Relaxed structures: ZrCuSi

Superlattices of ZrCuSi and ScCuSi were built with (100) interfaces. Each has n planes of Zr and then n of Sc, and n was varied. Each stands free: its atoms and lattice relaxed, so the two kinds of layer share one in-plane lattice. The two pure crystals are given unstrained, in the same structure.

ZrCuSi (Pnma), relaxed in r2SCAN (VASP):
{"group": "Pnma", "cell": {"a": 6.509, "b": 3.921, "c": 7.259}, "sites": [["Cu", "4c", 0.1716, 0.25, 0.4227], ["Si", "4c", 0.2194, 0.75, 0.599], ["Zr", "4c", 0.0084, 0.25, 0.8051]]}

ZrCuSi (Pnma), relaxed in PBEsol (VASP):
{"group": "Pnma", "cell": {"a": 6.459, "b": 3.905, "c": 7.214}, "sites": [["Cu", "4c", 0.1724, 0.25, 0.4226], ["Si", "4c", 0.2189, 0.75, 0.5993], ["Zr", "4c", 0.0082, 0.25, 0.8052]]}

ZrScCu2Si2 (P21/m), 1 + 1 superlattice, relaxed in PBEsol (VASP):
{"group": "P2_1/m", "cell": {"a": 6.455, "b": 3.943, "c": 7.162, "beta": 90.03}, "sites": [["Cu", "2e", 0.17, 0.25, 0.5732], ["Cu", "2e", 0.331, 0.75, 0.0758], ["Sc", "2e", 0.4918, 0.75, 0.7004], ["Si", "2e", 0.2236, 0.75, 0.3982], ["Si", "2e", 0.2773, 0.25, 0.9011], ["Zr", "2e", 0.0062, 0.25, 0.1983]]}

ZrScCu2Si2 (Pmn21), 2 + 2 superlattice, relaxed in PBEsol (VASP):
{"group": "Pmn2_1", "cell": {"a": 3.941, "b": 12.907, "c": 7.171}, "sites": [["Cu", "2a", 0, 0.0394, 0.0757], ["Cu", "2a", 0, 0.2912, 0.4251], ["Cu", "2a", 0, 0.5415, 0.0727], ["Cu", "2a", 0, 0.7901, 0.4264], ["Sc", "2a", 0, 0.3722, 0.7997], ["Sc", "2a", 0, 0.6216, 0.6986], ["Si", "2a", 0, 0.2352, 0.1014], ["Si", "2a", 0, 0.4854, 0.3969], ["Si", "2a", 0, 0.7369, 0.101], ["Si", "2a", 0, 0.9862, 0.4012], ["Zr", "2a", 0, 0.1204, 0.6975], ["Zr", "2a", 0, 0.8713, 0.8039]]}

ScCuSi (Pnma), relaxed in r2SCAN (VASP):
{"group": "Pnma", "cell": {"a": 6.562, "b": 3.976, "c": 7.173}, "sites": [["Cu", "4c", 0.1588, 0.25, 0.432], ["Sc", "4c", 0.0067, 0.25, 0.8029], ["Si", "4c", 0.2265, 0.75, 0.6062]]}

ScCuSi (Pnma), relaxed in PBEsol (VASP):
{"group": "Pnma", "cell": {"a": 6.484, "b": 3.959, "c": 7.125}, "sites": [["Cu", "4c", 0.1632, 0.25, 0.4304], ["Sc", "4c", 0.006, 0.25, 0.8022], ["Si", "4c", 0.2243, 0.75, 0.6051]]}
